Trigonal KZn2BO3Br2 from first principles

The starting structure is a calculated one from the Open Quantum Materials Database.

How was it computed?
The geometry is from r2SCAN (our DFT code, 500 eV cutoff) under symmetry constraints. Values from the hybrid HSE06 (VASP) follow a separate relaxation.

Computing times, on virtual CPUs of a shared AMD EPYC server
Method | k-points | One run
r2SCAN (our DFT code) | 6×6×6 | 63 s on 1 CPU
MS1 (VASP) | 6×6×6 | not given
r2SCAN+D3(BJ) (our DFT code) | 6×6×6 | 71 s on 2 CPUs
DSH (VASP) | 4×4×4 | not given
HSE06 (VASP) | 3×3×3 | not given
One run is the wall time to compute the 9-atom cell from scratch, at fixed geometry with those k-points, plus any analysis of its bands, orbitals and charges, which differs between methods. One run of DSH (VASP) leaves out the run for its permittivity. Semilocal runs correct the energies, forces and stresses of HSE06 (VASP) for a coarse k-mesh, and a single run's time leaves them out.

The formation energy's elemental references include the Br2 molecule. The HSE06 k-mesh is coarse, which can put its gap about 0.05 eV off.

Where are the atoms?
The crystal is trigonal (R32). Its primitive cell in JSON:
{"lattice_angstrom": [[2.4833, 4.3013, 0.0], [-2.4833, 4.3013, 0.0], [0.0, -2.8675, 9.4551]], "species": ["B", "O", "O", "O", "K", "Zn", "Zn", "Br", "Br"], "fractional": [[0.5, 0.5, 0.5], [0.2234, 0.7766, 0.5], [0.5, 0.2234, 0.5], [0.7766, 0.5, 0.5], [0.0, 0.0, 0.0], [0.1917, 0.1917, 0.5751], [0.8083, 0.8083, 0.4249], [0.2763, 0.2763, 0.8289], [0.7237, 0.7237, 0.1711]]}

What does the calculation predict?
Method | Band gap (eV) | Formation energy (eV/atom) | Volume per atom (Å³) | Mean static permittivity
r2SCAN | 4.30 | −1.964 | 22.44 | 4.9
HSE06 | 5.35 | −1.910 | 22.91 | n/a

In r2SCAN the gap is indirect; the valence edge is mainly O p. The hybrid DSH in the program VASP disagrees on the band gap, giving 7.55 eV.

What has been measured?
The measured lattice constant a is 4.9618 Å at 293 K (Yang et al., 2016; one of 2 reports), while r2SCAN gives 4.967 Å. The measured lattice constant c is 28.199 Å at 293 K (Yang et al., 2016; one of 2 reports), while r2SCAN gives 28.365 Å. The measured volume per atom is 22.27 Å³ at 293 K (quoted by Yang et al., 2016; one of 2 reports), while r2SCAN gives 22.44 Å³. The measured optical gap is 5.93 eV (quoted by Chen et al., 2019; one of 2 reports; an optical onset is not the band gap), while HSE06 gives 5.35 eV.

What is known of its stability?
At 0 K, r2SCAN finds no imaginary vibration at the zone centre.